Relaxed structures: InP3

The amount of As in InP3 was varied, by putting it in place of one P atom in cells of 32, 16 and 8 atoms. In each cell the atoms and the lattice relaxed.

InP3 (R-3m), relaxed in r2SCAN (VASP):
{"group": "R-3m", "cell": {"a": 7.478, "c": 10.105}, "sites": [["In", "6c", 0, 0, 0.2713], ["P", "18h", 0.0359, 0.518, 0.7191]]}

As substituting for P in InP3 (R-3m), 4.17% As, relaxed in r2SCAN (VASP):
32
Lattice="7.4995 4.3266 -3.3724 7.496 -4.3278 3.3631 0.0028 -8.658 -3.3724" pbc="T T T"
In 7.496 -4.328 -3.994
P 1.678 -7.697 -3.898
P 5.832 -7.691 -3.908
P 9.17 -7.703 -3.917
P 13.343 -7.704 -3.891
P 3.748 -4.103 -3.901
P 11.256 -4.09 -3.917
P 5.427 -1.195 -3.901
P 9.576 -1.205 -3.908
P 7.505 2.395 -3.898
P 7.506 -6.732 -2.853
P 9.583 -3.135 -2.853
In 3.761 -6.499 -2.754
In 11.259 -6.5 -2.787
P 5.412 -3.125 -2.845
In 7.509 -0.008 -2.754
In 7.493 -8.672 -0.63
As 9.523 -5.498 -0.603
In 3.751 -2.166 -0.635
In 11.257 -2.153 -0.63
P 5.411 -5.529 -0.534
P 7.493 -1.922 -0.534
P 7.511 -11.063 0.535
P 5.423 -7.457 0.523
P 9.569 -7.517 0.546
P 3.744 -4.57 0.524
P 11.295 -4.528 0.546
P 1.679 -0.97 0.526
P 5.83 -0.957 0.524
P 9.169 -0.968 0.523
P 13.336 -0.973 0.535
In 7.43 -4.29 0.655

As substituting for P in InP3 (R-3m), 4.17% As, relaxed in PBE (VASP):
32
Lattice="7.548 4.3499 -3.4034 7.5384 -4.3523 3.379 0.0068 -8.7117 -3.4034" pbc="T T T"
P 9.225 -7.756 -3.969
P 5.873 -7.74 -3.961
In 7.545 -4.356 -4.025
P 11.329 -4.111 -3.969
P 9.64 -1.216 -3.961
P 13.432 -7.755 -3.948
P 1.687 -7.747 -3.942
P 3.775 -4.125 -3.945
P 5.46 -1.207 -3.945
P 7.552 2.413 -3.942
P 7.556 -6.781 -2.879
P 9.65 -3.154 -2.879
P 5.446 -3.144 -2.863
In 3.789 -6.541 -2.792
In 11.333 -6.543 -2.836
In 7.559 -0.011 -2.792
In 7.538 -8.724 -0.638
P 5.439 -5.564 -0.555
As 9.584 -5.533 -0.635
In 3.772 -2.178 -0.635
In 11.324 -2.166 -0.638
P 7.538 -1.928 -0.555
P 7.557 -11.134 0.535
P 9.633 -7.565 0.546
P 5.453 -7.499 0.528
P 3.765 -4.604 0.529
P 11.368 -4.56 0.546
P 1.686 -0.973 0.538
P 5.869 -0.959 0.529
P 9.221 -0.973 0.528
P 13.421 -0.978 0.535
In 7.472 -4.314 0.642

As substituting for P in InP3 (R-3m), 8.33% As, relaxed in r2SCAN (VASP):
16
Lattice="-7.5141 -0.0008 0.0171 3.7563 -6.5078 -0.0171 3.7415 -2.1601 6.7402" pbc="T T T"
P -5.864 -0.953 0.546
P -3.734 -4.541 0.553
P -1.692 -1.005 0.553
In -0.068 -4.3 0.652
In 3.765 -6.513 2.723
P 0.016 -6.277 2.836
P 1.686 -3.385 2.836
P -1.65 -3.387 2.855
P -1.651 -5.32 3.908
P 1.695 -5.318 3.89
P 0.023 -2.419 3.908
In -3.736 -2.182 3.98
As 5.749 -7.658 6.125
In -0.03 -4.322 6.133
P 1.638 -7.692 6.211
P 3.722 -4.081 6.211

As substituting for P in InP3 (R-3m), 8.33% As, relaxed in PBE (VASP):
16
Lattice="-7.5574 0.0013 0.0289 3.7798 -6.5442 -0.0289 3.7532 -2.1669 6.8027" pbc="T T T"
P -3.747 -4.572 0.57
P -5.892 -0.96 0.569
P -1.692 -1.012 0.57
In -0.064 -4.325 0.66
In 3.775 -6.541 2.739
P 0.009 -6.298 2.852
P -1.667 -3.4 2.876
P 1.681 -3.402 2.852
P 1.693 -5.339 3.937
P -1.665 -5.344 3.952
P 0.018 -2.429 3.952
In -3.763 -2.189 4.022
As 5.779 -7.698 6.157
In -0.036 -4.341 6.19
P 1.639 -7.732 6.262
P 3.738 -4.096 6.262

As substituting for P in InP3 (R-3m), 16.7% As, relaxed in r2SCAN (VASP):
8
Lattice="3.7523 2.1914 3.3708 -3.8007 2.1943 3.4231 -0.0217 -4.3452 3.3708" pbc="T T T"
In -0.024 0.014 2.762
P 0.034 -2.387 3.932
P -2.111 1.219 3.938
P 2.084 1.164 3.932
As 2.003 -1.156 6.162
P -2.143 -1.187 6.262
P -0.043 2.449 6.262
In -0.081 0.047 7.409

As substituting for P in InP3 (R-3m), 16.7% As, relaxed in PBE (VASP):
8
Lattice="3.7658 2.2088 3.388 -3.8403 2.2172 3.4659 -0.03 -4.3657 3.388" pbc="T T T"
In -0.041 0.024 2.794
P 0.031 -2.401 3.965
P -2.139 1.235 3.993
P 2.095 1.173 3.965
As 1.995 -1.152 6.181
P -2.187 -1.184 6.308
P -0.068 2.486 6.308
In -0.103 0.059 7.453
